Tetragonal ZrPd5As from first principles

The starting structure is a calculated one from the Alexandria database (agm002329929).

How was it computed?
We optimised the atoms and lattice with plane-wave r2SCAN in our DFT code, keeping the symmetry. For comparison we relaxed it with PBEsol (our DFT code) and the machine-learned potential PET-OMat-S.

Computing times, on virtual CPUs of a shared AMD EPYC server
Method | k-points | One run
r2SCAN (our DFT code) | 9×9×5 | 40 s on 1 CPU
PBEsol (our DFT code) | 9×9×5 | 28 s on 1 CPU
r2SCAN+rVV10 (VASP) | 9×9×5 | not given
OFR2 (VASP) | 9×9×5 | not given
HSE06 (our DFT code) | 7×7×4 | 36 s on 4 CPUs
PET-OMat-S | n/a | under 1 s on 1 CPU
PBEsol+DMFT (w2dynamics) | 10×10×6 | not given
One run is the wall time to compute the 7-atom cell from scratch, at fixed geometry with those k-points, plus any analysis of its bands, orbitals and charges, which differs between methods. DMFT's k-points and times are for primitive cells, which can have fewer atoms, and one run covers its bands and all the iterations of its loop.

The resistivity is only the part that phonons cause in a perfect, ordered crystal, by the Boltzmann equation with harmonic phonons and no thermal expansion. In tests, half of 74 compounds measured 1.1 to 2 times r2SCAN's value, or 1.2 to 2.1 times PBEsol's, in part from their defects. A quarter measured more, carbides often several times as much, and a few about a third less than was computed. The mean over directions is the inverse of the mean conductivity, and is near a polycrystal's value.

What does the calculation predict?
Property | Method and value
Formation energy (eV/atom) | r2SCAN gives −0.673, PBEsol gives −0.664, PET-OMat-S gives −0.649
Volume per atom (Å³) | r2SCAN gives 16.36, PBEsol gives 15.98, PET-OMat-S gives 16.70
Resistivity from phonons at 300 K (mean over directions), in μΩ cm | r2SCAN gives 30.8, PBEsol gives 28.4
Bulk modulus (GPa) | PBEsol gives 177, PET-OMat-S gives 145

It has no band gap in r2SCAN. It has none in HSE06 either. Dynamical mean-field theory (PBEsol+DMFT in w2dynamics; U = 5.1 eV and J = 0.7 eV on Pd d; a static U of 2 eV on As p) describes the paramagnet at 600 K. Such results depend on U and J, and some true Mott insulators stay metals. The paramagnet is a Fermi liquid. It has a mass enhancement of 1.0 and no large unscreened d moment.

What is known of its stability?
At 0 K, r2SCAN finds no imaginary vibration in a supercell of 126 atoms.

Where are the atoms?
data_ZrPd5As
_symmetry_space_group_name_H-M 'P4/mmm'
_symmetry_Int_Tables_number 123
_cell_length_a 4.029
_cell_length_b 4.029
_cell_length_c 7.053
_cell_angle_alpha 90
_cell_angle_beta 90
_cell_angle_gamma 90
loop_
_atom_site_label
_atom_site_fract_x
_atom_site_fract_y
_atom_site_fract_z
As1 0.5 0.5 0.5
Zr1 0 0 0
Pd1 0.5 0.5 0
Pd2 0 0.5 0.282